Crystal record: FeCo2Ni9 (P4/mmm)

The starting structure is a calculated one from the Alexandria database (agm005865780).

We optimised the atoms and lattice with plane-wave PBEsol in VASP, keeping the symmetry. We then ran the hybrid HSE06 (our DFT code) on the result. For comparison we relaxed it with the machine-learned potential SevenNet-0.

Computing times, on virtual CPUs of a shared AMD EPYC server
Method | k-points | One run
PBEsol (VASP) | 9×9×3 | not given
r2SCAN (our DFT code) | 9×9×3 | 65 s on 1 CPU
HSE06 (our DFT code) | 9×9×3 | 54 s on 16 CPUs
HSEsol (our DFT code) | 9×9×3 | 51 s on 16 CPUs
SevenNet-0 | n/a | under 1 s on 1 CPU
PBEsol+DMFT (w2dynamics) | 12×12×4 | not given
One run is the wall time to compute the 12-atom cell from scratch, at fixed geometry with those k-points, plus any analysis of its bands, orbitals and charges, which differs between methods. DMFT's k-points and times are for primitive cells, which can have fewer atoms, and one run covers its bands and all the iterations of its loop.

The anisotropy is the energy with the spins across an axis, as a mean over such directions, less that with them along it. Here that axis is the crystal's main axis of symmetry. It is the spin-orbit part alone, with no dipolar or shape energy, for a perfectly ordered crystal at 0 K, from the magnetic force theorem on a finer k-mesh than the one listed (in the first method, 19×19×6). In tests on 17 metals, PBEsol gave the measured sign for 16, but came within a factor of two for only 10. HSE06 tends to make a metal's bands too wide and its moments too large, so a GGA is often nearer to measurement. The spins were started parallel, and another order may lie lower. A review of the runs doubts the spin moment per atom and formation energy from HSE06 (our DFT code), as the run may have ended in a false, metastable or unconverged electronic or spin state.

The crystal is tetragonal (P4/mmm). Its primitive cell in extended XYZ format, in Å:
12
Lattice="3.4683 0 0 0 3.4683 0 0 0 10.4134" pbc="T T T"
Fe 0 0 0
Co 0 0 3.486
Co 0 0 6.928
Ni 1.734 1.734 0
Ni 0 1.734 5.207
Ni 1.734 0 5.207
Ni 1.734 1.734 3.476
Ni 1.734 1.734 6.938
Ni 0 1.734 1.747
Ni 0 1.734 8.667
Ni 1.734 0 1.747
Ni 1.734 0 8.667

At 0 K, PBEsol in our DFT code finds no imaginary vibration at the zone centre, though r2SCAN in our DFT code finds it unstable against strain.

Formation energy (eV/atom): PBEsol gives −0.012, SevenNet-0 gives 0.014
Spin moment per atom (μB): PBEsol gives 0.95, HSE06 gives 1.18
Volume per atom (Å³): PBEsol gives 10.44, SevenNet-0 gives 10.94
Magnetocrystalline anisotropy (positive for an easy axis), in meV/atom: PBEsol gives −0.023

It has no band gap in PBEsol, and the states at the Fermi level are mainly Ni d and Co d. It has none in HSE06 or HSEsol either. Dynamical mean-field theory (PBEsol+DMFT in w2dynamics; U = 7.3 eV and J = 0.88 eV on Co d; U = 6.6 eV and J = 0.82 eV on Fe d; U = 8.5 eV and J = 0.93 eV on Ni d) describes the paramagnet at 600 K. Such results depend on U and J. The paramagnet is a metal whose carriers scatter off the localised d electrons of Fe, so no mass enhancement is given. It has unscreened d moments of up to 2.5 μB.